Relaxed structures: SiO2

The outermost plane of O on both faces of a (110) film of SiO2 was replaced by S or Se. The film has 18 atoms in its cell. They relaxed, at the in-plane lattice that an earlier step gave it.

A (110) film of SiO2, about 9 Å thick, relaxed in PBEsol (VASP):
18
Lattice="2.6794 0 0 0 5.9348 0 0 0 21.234" pbc="T T F"
O 0 0 6.481
Si 1.34 0 7.489
O 1.34 1.872 7.518
O 1.34 4.063 7.518
Si 0 2.967 7.769
O 0 0 8.807
O 0 2.967 9.471
Si 0 0 10.617
O 1.34 1.183 10.617
Si 1.34 2.967 10.617
O 1.34 4.752 10.617
O 0 2.967 11.763
O 0 0 12.427
Si 0 2.967 13.465
Si 1.34 0 13.745
O 1.34 1.872 13.716
O 1.34 4.063 13.716
O 0 0 14.753

A (110) film of SiO2, about 9 Å thick, with S for the outermost O, relaxed in PBEsol (VASP):
18
Lattice="2.6794 0 0 0 5.9348 0 0 0 21.2622" pbc="T T F"
S 0 0 5.874
Si 1.34 0 7.519
O 1.34 1.864 7.607
O 1.34 4.071 7.607
Si 0 2.967 7.775
O 0 0 8.759
O 0 2.967 9.501
Si 0 0 10.631
O 1.34 1.16 10.631
Si 1.34 2.967 10.631
O 1.34 4.775 10.631
O 0 2.967 11.761
O 0 0 12.503
Si 0 2.967 13.488
Si 1.34 0 13.743
O 1.34 1.864 13.655
O 1.34 4.071 13.655
S 0 0 15.388

A (110) film of SiO2, about 9 Å thick, with Se for the outermost O, relaxed in PBEsol (VASP):
18
Lattice="2.6794 0 0 0 5.9348 0 0 0 21.2622" pbc="T T F"
Se 0 0 5.622
Si 1.34 0 7.572
O 1.34 1.843 7.627
O 1.34 4.092 7.627
Si 0 2.967 7.732
O 0 0 8.761
O 0 2.967 9.495
Si 0 0 10.631
O 1.34 1.152 10.631
Si 1.34 2.967 10.631
O 1.34 4.783 10.631
O 0 2.967 11.767
O 0 0 12.502
Si 0 2.967 13.531
O 1.34 1.843 13.636
O 1.34 4.092 13.636
Si 1.34 0 13.69
Se 0 0 15.64
